Relaxed structures: Ru5Rh3Co4

The amount of Cu in Ru5Rh3Co4 was varied, by putting it in place of one Co atom (next to 6 Co, 3 Rh and 3 Ru) in cells of 48 and 12 atoms. In each cell the atoms and the lattice relaxed.

Cu substituting for Co (next to 6 Co, 3 Rh and 3 Ru) in Ru5Rh3Co4 (P3m1), 6.25% Cu, spin-polarized, relaxed in PBEsol:
{"group": "P3m1", "cell": {"a": 5.301, "c": 24.791}, "sites": [["Co", "1a", 0, 0, 0.1176], ["Co", "1a", 0, 0, 0.9652], ["Co", "1b", "1/3", "2/3", 0.0412], ["Co", "3d", 0.0003, 0.5001, 0.9656], ["Co", "3d", 0.333, 0.1665, 0.0411], ["Co", "3d", 0.5002, 0.0004, 0.1177], ["Co", "3d", 0.5011, 0.0022, 0.6291], ["Cu", "1a", 0, 0, 0.628], ["Rh", "1a", 0, 0, 0.2853], ["Rh", "1b", "1/3", "2/3", 0.5461], ["Rh", "1b", "1/3", "2/3", 0.8821], ["Rh", "3d", 0.0002, 0.5001, 0.2851], ["Rh", "3d", 0.3332, 0.1666, 0.8826], ["Rh", "3d", 0.3348, 0.1674, 0.5445], ["Ru", "1a", 0, 0, 0.4578], ["Ru", "1a", 0, 0, 0.7947], ["Ru", "1b", "1/3", "2/3", 0.1976], ["Ru", "1b", "1/3", "2/3", 0.3736], ["Ru", "1b", "1/3", "2/3", 0.7098], ["Ru", "3d", 0.0007, 0.5003, 0.7949], ["Ru", "3d", 0.001, 0.5005, 0.4576], ["Ru", "3d", 0.3331, 0.1665, 0.1977], ["Ru", "3d", 0.3331, 0.1666, 0.3733], ["Ru", "3d", 0.3334, 0.1667, 0.7111]]}

Cu substituting for Co (next to 6 Co, 3 Rh and 3 Ru) in Ru5Rh3Co4 (P3m1), 6.25% Cu, spin-polarized, relaxed in r2SCAN (doubtful):
{"group": "P3m1", "cell": {"a": 5.339, "c": 24.987}, "sites": [["Co", "1a", 0, 0, 0.118], ["Co", "1a", 0, 0, 0.9651], ["Co", "1b", "1/3", "2/3", 0.0403], ["Co", "3d", 0, 0.5, 0.9658], ["Co", "3d", 0.3311, 0.1656, 0.0404], ["Co", "3d", 0.5001, 0.0003, 0.1178], ["Co", "3d", 0.5026, 0.0051, 0.6286], ["Cu", "1a", 0, 0, 0.6276], ["Rh", "1a", 0, 0, 0.2858], ["Rh", "1b", "1/3", "2/3", 0.5448], ["Rh", "1b", "1/3", "2/3", 0.8821], ["Rh", "3d", 0.0001, 0.5001, 0.2857], ["Rh", "3d", 0.3338, 0.1669, 0.8823], ["Rh", "3d", 0.3338, 0.1669, 0.5442], ["Ru", "1a", 0, 0, 0.4571], ["Ru", "1a", 0, 0, 0.7944], ["Ru", "1b", "1/3", "2/3", 0.1987], ["Ru", "1b", "1/3", "2/3", 0.3738], ["Ru", "1b", "1/3", "2/3", 0.7109], ["Ru", "3d", 0.0005, 0.5002, 0.4571], ["Ru", "3d", 0.0005, 0.5003, 0.7944], ["Ru", "3d", 0.3329, 0.1664, 0.7115], ["Ru", "3d", 0.3334, 0.1667, 0.3738], ["Ru", "3d", 0.3338, 0.1669, 0.1988]]}

Cu substituting for Co (next to 6 Co, 3 Rh and 3 Ru) in Ru5Rh3Co4 (P3m1), 25% Cu, spin-polarized, relaxed in PBEsol:
12
Lattice="2.6526 0 0 -1.3263 2.2972 0 0 0 24.9142" pbc="T T T"
Co 1.326 0.766 1.039
Co 0 0 2.932
Ru 1.326 0.766 4.916
Rh 0 0 7.087
Ru 1.326 0.766 9.274
Ru 0 0 11.358
Rh 1.326 0.766 13.507
Cu 0 0 15.645
Ru 1.326 0.766 17.787
Ru 0 0 19.846
Rh 1.326 0.766 22.018
Co 0 0 24.076

Cu substituting for Co (next to 6 Co, 3 Rh and 3 Ru) in Ru5Rh3Co4 (P3m1), 25% Cu, spin-polarized, relaxed in r2SCAN (doubtful):
12
Lattice="2.6696 0 0 -1.3348 2.3119 0 0 0 25.0718" pbc="T T T"
Co 1.335 0.771 1.022
Co 0 0 2.957
Ru 1.335 0.771 4.98
Rh 0 0 7.153
Ru 1.335 0.771 9.354
Ru 0 0 11.437
Rh 1.335 0.771 13.594
Cu 0 0 15.739
Ru 1.335 0.771 17.89
Ru 0 0 19.943
Rh 1.335 0.771 22.14
Co 0 0 24.223

Cu substituting for Co (next to 6 Co, 3 Rh and 3 Ru) in Ru5Rh3Co4 (P3m1), 25% Cu, spin-polarized, relaxed in HSE06 (doubtful):
12
Lattice="2.6798 0 0 -1.3399 2.3208 0 0 0 25.2713" pbc="T T T"
Co 1.34 0.774 0.988
Co 0 0 3.071
Ru 1.34 0.774 5.159
Rh 0 0 7.34
Ru 1.34 0.774 9.499
Ru 0 0 11.536
Rh 1.34 0.774 13.672
Cu 0 0 15.833
Ru 1.34 0.774 18.01
Ru 0 0 20.004
Rh 1.34 0.774 22.191
Co 0 0 24.325
